Relaxed structures: HfWZr2Si4

A uniaxial stress strained HfWZr2Si4 along [010]. Positive strain is tensile. Indices refer to the conventional cell of the ordered crystal (Pm). The atoms and the rest of the lattice relaxed, so that the only stress is the imposed one.

HfWZr2Si4 (Pm), -1% uniaxial strain along [010], relaxed in PBEsol (VASP):
{"group": "Pm", "cell": {"a": 5.15, "b": 3.729, "c": 6.724, "beta": 91.09}, "sites": [["Hf", "1b", 0.3756, 0.5, 0.3231], ["Si", "1a", 0.1401, 0, 0.5545], ["Si", "1a", 0.3546, 0, 0.032], ["Si", "1b", 0.6395, 0.5, 0.9525], ["Si", "1b", 0.8674, 0.5, 0.4622], ["W", "1b", 0.1218, 0.5, 0.8245], ["Zr", "1a", 0.6291, 0, 0.6757], ["Zr", "1a", 0.872, 0, 0.1755]]}

HfWZr2Si4 (Pm), -2% uniaxial strain along [010], relaxed in PBEsol (VASP):
{"group": "Pm", "cell": {"a": 5.16, "b": 3.691, "c": 6.757, "beta": 91.07}, "sites": [["Hf", "1b", 0.3768, 0.5, 0.323], ["Si", "1a", 0.1405, 0, 0.5544], ["Si", "1a", 0.3543, 0, 0.0322], ["Si", "1b", 0.6399, 0.5, 0.9524], ["Si", "1b", 0.8669, 0.5, 0.4619], ["W", "1b", 0.1207, 0.5, 0.8248], ["Zr", "1a", 0.6282, 0, 0.6757], ["Zr", "1a", 0.8727, 0, 0.1755]]}

HfWZr2Si4 (Pm), -3% uniaxial strain along [010], relaxed in PBEsol (VASP):
{"group": "Pm", "cell": {"a": 5.17, "b": 3.654, "c": 6.793, "beta": 91.04}, "sites": [["Hf", "1b", 0.3781, 0.5, 0.3228], ["Si", "1a", 0.141, 0, 0.5545], ["Si", "1a", 0.354, 0, 0.0323], ["Si", "1b", 0.6403, 0.5, 0.9523], ["Si", "1b", 0.8664, 0.5, 0.4615], ["W", "1b", 0.1195, 0.5, 0.8252], ["Zr", "1a", 0.6273, 0, 0.6758], ["Zr", "1a", 0.8734, 0, 0.1756]]}

HfWZr2Si4 (Pm), -3% uniaxial strain along [010], other dimensions held, relaxed in PBEsol (VASP):
{"group": "Pm", "cell": {"a": 5.14, "b": 3.654, "c": 6.691, "beta": 91.12}, "sites": [["Hf", "1b", 0.377, 0.5, 0.3236], ["Si", "1a", 0.1404, 0, 0.5542], ["Si", "1a", 0.3551, 0, 0.0327], ["Si", "1b", 0.6394, 0.5, 0.9525], ["Si", "1b", 0.8668, 0.5, 0.4615], ["W", "1b", 0.1202, 0.5, 0.8255], ["Zr", "1a", 0.6276, 0, 0.6752], ["Zr", "1a", 0.8735, 0, 0.1748]]}
